Computed properties of Ca3MgO12 (C2)

Ca3MgO12 was built from CaO3 (Aea2) by replacing 25% of the Ca by Mg in an ordered pattern.

HSE06: hybrid DFT (VASP), gave the structure
r2SCAN: meta-GGA DFT (VASP), relaxed for itself
MACE-MPA-0+D3(BJ): machine-learned potential, relaxed for itself

Computing times, on virtual CPUs of a shared Intel Xeon server
Method | k-points | One run
HSE06 (VASP) | 3×3×3 | 9.5 min on 16 CPUs
r2SCAN (VASP) | 5×5×5 | 4.1 min on 4 CPUs
HSE06+BSE (VASP) | 4×4×4 | 21 min on 16 CPUs
MACE-MPA-0+D3(BJ) | n/a | under 1 s on 1 CPU
One run is the wall time to compute the 16-atom cell from scratch, at fixed geometry with those k-points, plus any analysis of its bands, orbitals and charges, which differs between methods. Semilocal runs correct the energies, forces and stresses of HSE06 (VASP) for a coarse k-mesh, and a single run's time leaves them out. The time of a method with +BSE in its name includes its semilocal bands and screening, but not the run whose gap it borrows.

The HSE06 k-mesh is coarse, which can put its gap about 0.1 eV off.

Band gap (eV): HSE06 gives 5.11, r2SCAN gives 3.13
Formation energy (eV/atom): HSE06 gives −1.360, r2SCAN gives −1.498, MACE-MPA-0+D3(BJ) gives −1.599
Volume per atom (Å³): HSE06 gives 11.49, r2SCAN gives 11.36, MACE-MPA-0+D3(BJ) gives 11.62
Bulk modulus (GPa): MACE-MPA-0+D3(BJ) gives 94

In HSE06 the gap is direct in this ordered cell. Excitons were added by the Bethe-Salpeter equation (HSE06+BSE, in VASP), on r2SCAN bands moved rigidly to the gap of HSE06. A supercell's folded zone can make an indirect gap and its exciton count as direct. In tests, such excitons' binding energies lay 10 to 90% above those of published calculations. The ions are held still. In a polar crystal their screening weakens the real binding, at times severalfold if it is well under 1 eV. In HSE06+BSE, the lowest direct exciton's binding energy is 2.68 eV. The binding energy counts from the smallest direct gap, and that exciton is dark or weak.

At 0 K, MACE-MPA-0+D3(BJ) finds no imaginary vibration in a supercell of 64 atoms. Its HSE06 energy of mixing from CaO3 and MgO3 in the Aea2 structure is −3 meV/atom.

{"space_group": "C2 (No. 5)", "abc_angstrom": [12.744, 5.594, 5.765], "angles": [90, 116.55, 90], "sites": [["O", "2a", 0, 0.4946, 0], ["O", "2b", 0, 0.9597, 0.5], ["O", "4c", 0.2486, 0.9668, 0.2419], ["O", "4c", 0.4302, 0.1514, 0.0698], ["O", "4c", 0.0578, 0.1089, 0.3908], ["O", "4c", 0.3159, 0.1194, 0.455], ["O", "4c", 0.1652, 0.114, 0.0407], ["Mg", "2a", 0, 0.9885, 0], ["Ca", "2b", 0, 0.4992, 0.5], ["Ca", "4c", 0.2452, 0.0015, 0.7495]]}